Ir3Pb7 (Im-3m)

This crystal was modelled from Ir3Sn7 (Im-3m) by replacing Sn by Pb.

VASP relaxed the cell in r2SCAN, with PBE PAW potentials (Ir, Pb_d), a 450 eV cutoff, Gaussian smearing of 0.1 eV. A copy was also relaxed with PBEsol (VASP) and the machine-learned potential SevenNet-l3i5.

Computing times, on virtual CPUs of a shared AMD EPYC server
Method | k-points | One run
r2SCAN (VASP) | 5×5×5 | not given
PBEsol (VASP) | 5×5×5 | not given
TM (VASP) | 5×5×5 | not given
MS2 (GPAW) | 5×5×5 | 60 min on 8 CPUs
HSE06 (VASP) | 3×3×3 | not given
SevenNet-l3i5 | n/a | under 1 s on 1 CPU
One run is the wall time to compute the 20-atom cell from scratch, at fixed geometry with those k-points, plus any analysis of its bands, orbitals and charges, which differs between methods.

A machine-learned potential finds that this structure, once disturbed, distorts and gains at least 6 meV per atom. Optical values are for the mean permittivity over polarisations, from direct transitions, broadened by 0.1 eV or more, and lack excitons, local fields and phonons. They have a k-mesh of their own (8×8×8), which can leave them a few per cent off. Free electrons have Gaussian fillings of 0.2 eV here, and an assumed damping of 0.1 eV. In tests on known metals, the reflectance of orange or red light was typically 5 points off, but up to 30 in coloured ones such as copper and gold. In tests on known crystals, the index and extinction at 193 nm were typically 0.1 off, and at times 0.6.

The crystal is cubic (Im-3m). Its primitive cell in POSCAR format:
Ir3Pb7
1.0
-4.9331 4.9331 4.9331
4.9331 -4.9331 4.9331
4.9331 4.9331 -4.9331
Pb Ir
14 6
Direct
0.5 0.75 0.25
0.5 0.25 0.75
0.75 0.5 0.25
0.25 0.5 0.75
0.25 0.75 0.5
0.75 0.25 0.5
0.3252 0.3252 0.3252
0.6748 0.6748 0.6748
0.3252 0 0
0.6748 0 0
0 0 0.6748
0 0 0.3252
0 0.3252 0
0 0.6748 0
0 0.3412 0.3412
0 0.6588 0.6588
0.3412 0 0.3412
0.6588 0 0.6588
0.3412 0.3412 0
0.6588 0.6588 0

At 0 K, SevenNet-l3i5 finds a vibration that is very soft or unstable. In r2SCAN it is unstable against its elements.

Property | r2SCAN | PBEsol | SevenNet-l3i5
Formation energy (eV/atom) | 0.063 | 0.123 | 0.121
Volume per atom (Å³) | 24.01 | 23.41 | 24.57
Reflectance at 589 nm (%) | 55.1 | 57.2 | n/a
Refractive index at 589 nm | 4.02 | 4.04 | n/a
Extinction coefficient at 193 nm | 2.38 | 2.36 | n/a
Bulk modulus (GPa) | n/a | n/a | 76

It has no band gap in r2SCAN.